Relaxed structures: Li2TaSbO6

Hydrostatic pressure was applied to Li2TaSbO6. The atoms and the lattice relaxed at each pressure.

Li2TaSbO6 (R3), relaxed in vdW-DF-cx (SIESTA):
{"group": "R3", "cell": {"a": 5.195, "c": 13.744}, "sites": [["Li", "3a", 0, 0, 0.2737], ["Li", "3a", 0, 0, 0.7785], ["O", "9b", 0.0417, 0.3418, 0.0666], ["O", "9b", 0.044, 0.6937, 0.5679], ["Sb", "3a", 0, 0, 0.4938], ["Ta", "3a", 0, 0, 0.9942]]}

Li2TaSbO6 (R3), at 3 GPa, relaxed in PBE (VASP):
{"group": "R3", "cell": {"a": 5.147, "c": 13.743}, "sites": [["Li", "3a", 0, 0, 0.2727], ["Li", "3a", 0, 0, 0.7782], ["O", "9b", 0.0417, 0.6968, 0.5679], ["O", "9b", 0.0421, 0.3434, 0.0679], ["Sb", "3a", 0, 0, 0.4922], ["Ta", "3a", 0, 0, 0.993]]}

Li2TaSbO6 (R3), at 3 GPa, relaxed in vdW-DF-cx (SIESTA):
{"group": "R3", "cell": {"a": 5.152, "c": 13.672}, "sites": [["Li", "3a", 0, 0, 0.2204], ["Li", "3a", 0, 0, 0.724], ["O", "9b", 0.0099, 0.3716, 0.2673], ["O", "9b", 0.0179, 0.644, 0.766], ["Sb", "3a", 0, 0, 0.5061], ["Ta", "3a", 0, 0, 0.0058]]}

Li2TaSbO6 (R3), at 6 GPa, relaxed in PBE (VASP):
{"group": "R3", "cell": {"a": 5.108, "c": 13.678}, "sites": [["Li", "3a", 0, 0, 0.2743], ["Li", "3a", 0, 0, 0.7795], ["O", "9b", 0.0387, 0.693, 0.5674], ["O", "9b", 0.0391, 0.3445, 0.0675], ["Sb", "3a", 0, 0, 0.4922], ["Ta", "3a", 0, 0, 0.9931]]}

Li2TaSbO6 (R3), at 6 GPa, relaxed in vdW-DF-cx (SIESTA):
{"group": "R3", "cell": {"a": 5.114, "c": 13.602}, "sites": [["Li", "3a", 0, 0, 0.2189], ["Li", "3a", 0, 0, 0.7232], ["O", "9b", 0.0111, 0.3686, 0.2677], ["O", "9b", 0.0188, 0.7045, 0.0999], ["Sb", "3a", 0, 0, 0.5061], ["Ta", "3a", 0, 0, 0.0056]]}

Li2TaSbO6 (R3), at 9 GPa, relaxed in PBE (VASP):
{"group": "R3", "cell": {"a": 5.073, "c": 13.617}, "sites": [["Li", "3a", 0, 0, 0.2759], ["Li", "3a", 0, 0, 0.7808], ["O", "9b", 0.0361, 0.6895, 0.5668], ["O", "9b", 0.0364, 0.3457, 0.067], ["Sb", "3a", 0, 0, 0.4922], ["Ta", "3a", 0, 0, 0.9932]]}

Li2TaSbO6 (R3), at 9 GPa, relaxed in vdW-DF-cx (SIESTA):
{"group": "R3", "cell": {"a": 5.075, "c": 13.542}, "sites": [["Li", "3a", 0, 0, 0.2177], ["Li", "3a", 0, 0, 0.7214], ["O", "9b", 0.0126, 0.3658, 0.2682], ["O", "9b", 0.0149, 0.7016, 0.1004], ["Sb", "3a", 0, 0, 0.506], ["Ta", "3a", 0, 0, 0.0055]]}

Li2TaSbO6 (R3), at 12 GPa, relaxed in PBE (VASP):
{"group": "R3", "cell": {"a": 5.04, "c": 13.56}, "sites": [["Li", "3a", 0, 0, 0.2773], ["Li", "3a", 0, 0, 0.7821], ["O", "9b", 0.0336, 0.6861, 0.5663], ["O", "9b", 0.0339, 0.3468, 0.0665], ["Sb", "3a", 0, 0, 0.4922], ["Ta", "3a", 0, 0, 0.9933]]}

Li2TaSbO6 (R3), at 12 GPa, relaxed in vdW-DF-cx (SIESTA):
{"group": "R3", "cell": {"a": 5.041, "c": 13.483}, "sites": [["Li", "3a", 0, 0, 0.2162], ["Li", "3a", 0, 0, 0.72], ["O", "9b", 0.0113, 0.6993, 0.101], ["O", "9b", 0.0139, 0.3631, 0.2687], ["Sb", "3a", 0, 0, 0.5058], ["Ta", "3a", 0, 0, 0.0052]]}
